Relaxed structures: YGaN2

Superlattices of YGaN2 and YAlN2 were built with (0001) interfaces. Each has n planes of Ga and then n of Al, and n was varied. Each stands free: its atoms and lattice relaxed, so the two kinds of layer share one in-plane lattice. The two pure crystals are given unstrained, in the same structure.

Y2AlGaN4 (P3m1), 1 + 1 superlattice, relaxed in PBEsol:
{"group": "P3m1", "cell": {"a": 3.491, "c": 10.884}, "sites": [["Al", "1a", 0, 0, 0.002], ["Ga", "1a", 0, 0, 0.5008], ["N", "1a", 0, 0, 0.1722], ["N", "1a", 0, 0, 0.6772], ["N", "1b", "1/3", "2/3", 0.4535], ["N", "1b", "1/3", "2/3", 0.9584], ["Y", "1b", "1/3", "2/3", 0.2406], ["Y", "1b", "1/3", "2/3", 0.7452]]}

Y2AlGaN4 (P3m1), 2 + 2 superlattice, relaxed in PBEsol:
{"group": "P3m1", "cell": {"a": 3.491, "c": 21.769}, "sites": [["Al", "1a", 0, 0, 0.0023], ["Al", "1a", 0, 0, 0.2498], ["Ga", "1a", 0, 0, 0.4992], ["Ga", "1a", 0, 0, 0.7516], ["N", "1a", 0, 0, 0.0873], ["N", "1a", 0, 0, 0.3348], ["N", "1a", 0, 0, 0.5874], ["N", "1a", 0, 0, 0.8398], ["N", "1b", "1/3", "2/3", 0.2279], ["N", "1b", "1/3", "2/3", 0.4755], ["N", "1b", "1/3", "2/3", 0.728], ["N", "1b", "1/3", "2/3", 0.9804], ["Y", "1b", "1/3", "2/3", 0.1213], ["Y", "1b", "1/3", "2/3", 0.3691], ["Y", "1b", "1/3", "2/3", 0.6217], ["Y", "1b", "1/3", "2/3", 0.8738]]}
